Relaxed structures: LaNiSb2

The amount of Al in LaNiSb2 was varied, by putting it in place of one Ni atom in cells of 32 and 16 atoms. In each cell the atoms and the lattice relaxed.

LaNiSb2 (P4/nmm), relaxed in LDA (CP2K):
{"group": "P4/nmm", "origin": 2, "cell": {"a": 4.358, "c": 9.832}, "sites": [["La", "2c", 0.25, 0.25, 0.76], ["Ni", "2a", 0.25, 0.75, 0], ["Sb", "2b", 0.25, 0.75, 0.5], ["Sb", "2c", 0.25, 0.25, 0.1281]]}

Al substituting for Ni in LaNiSb2 (P4/nmm), 12.5% Al, relaxed in r2SCAN (our DFT code):
{"group": "I-4m2", "cell": {"a": 8.813, "c": 20.417}, "sites": [["Al", "2a", 0, 0, 0], ["La", "8i", 0, 0.245, 0.3785], ["La", "8i", 0, 0.2532, 0.8771], ["Ni", "2b", 0, 0, 0.5], ["Ni", "4f", 0, 0.5, 0], ["Ni", "8g", 0.2391, 0.2391, 0], ["Sb", "2c", 0, 0.5, 0.25], ["Sb", "2d", 0, 0.5, 0.75], ["Sb", "4e", 0, 0, 0.2498], ["Sb", "8h", 0.2497, 0.2503, 0.25], ["Sb", "8i", 0, 0.2502, 0.5589], ["Sb", "8i", 0, 0.2589, 0.0708]]}

Al substituting for Ni in LaNiSb2 (P4/nmm), 12.5% Al, relaxed in PBEsol (our DFT code):
{"group": "I-4m2", "cell": {"a": 8.733, "c": 19.92}, "sites": [["Al", "2a", 0, 0, 0], ["La", "8i", 0, 0.2442, 0.3796], ["La", "8i", 0, 0.2533, 0.8783], ["Ni", "2b", 0, 0, 0.5], ["Ni", "4f", 0, 0.5, 0.0009], ["Ni", "8g", 0.2388, 0.2388, 0], ["Sb", "2c", 0, 0.5, 0.25], ["Sb", "2d", 0, 0.5, 0.75], ["Sb", "4e", 0, 0, 0.2495], ["Sb", "8h", 0.2497, 0.2503, 0.25], ["Sb", "8i", 0, 0.2506, 0.561], ["Sb", "8i", 0, 0.2593, 0.074]]}

Al substituting for Ni in LaNiSb2 (P4/nmm), 12.5% Al, relaxed in LDA (CP2K):
{"group": "I-4m2", "cell": {"a": 8.694, "c": 19.869}, "sites": [["Al", "2a", 0, 0, 0], ["La", "8i", 0, 0.2448, 0.379], ["La", "8i", 0, 0.253, 0.8778], ["Ni", "2b", 0, 0, 0.5], ["Ni", "4f", 0, 0.5, 0.5], ["Ni", "8g", 0.2411, 0.2411, 0], ["Sb", "2c", 0, 0.5, 0.25], ["Sb", "2d", 0, 0.5, 0.75], ["Sb", "4e", 0, 0, 0.2496], ["Sb", "8h", 0.2497, 0.2503, 0.25], ["Sb", "8i", 0, 0.2502, 0.5612], ["Sb", "8i", 0, 0.2589, 0.0723]]}

Al substituting for Ni in LaNiSb2 (P4/nmm), 25% Al, relaxed in r2SCAN (our DFT code):
{"group": "I-42m", "cell": {"a": 6.206, "c": 20.731}, "sites": [["Al", "2a", 0, 0, 0], ["La", "8i", 0.2476, 0.2476, 0.8741], ["Ni", "2b", 0, 0, 0.5], ["Ni", "4c", 0, 0.5, 0], ["Sb", "4d", 0, 0.5, 0.25], ["Sb", "4e", 0, 0, 0.2507], ["Sb", "8i", 0.2404, 0.2404, 0.5685]]}

Al substituting for Ni in LaNiSb2 (P4/nmm), 25% Al, relaxed in PBEsol (our DFT code):
{"group": "I-42m", "cell": {"a": 6.152, "c": 20.196}, "sites": [["Al", "2a", 0, 0, 0], ["La", "8i", 0.2466, 0.2466, 0.8756], ["Ni", "2b", 0, 0, 0.5], ["Ni", "4c", 0, 0.5, 0], ["Sb", "4d", 0, 0.5, 0.25], ["Sb", "4e", 0, 0, 0.2511], ["Sb", "8i", 0.2395, 0.2395, 0.571]]}

Al substituting for Ni in LaNiSb2 (P4/nmm), 25% Al, relaxed in LDA (CP2K):
{"group": "I-42m", "cell": {"a": 6.123, "c": 20.153}, "sites": [["Al", "2a", 0, 0, 0], ["La", "8i", 0.2467, 0.2467, 0.8751], ["Ni", "2b", 0, 0, 0.5], ["Ni", "4c", 0, 0.5, 0], ["Sb", "4d", 0, 0.5, 0.25], ["Sb", "4e", 0, 0, 0.251], ["Sb", "8i", 0.2401, 0.2401, 0.5701]]}
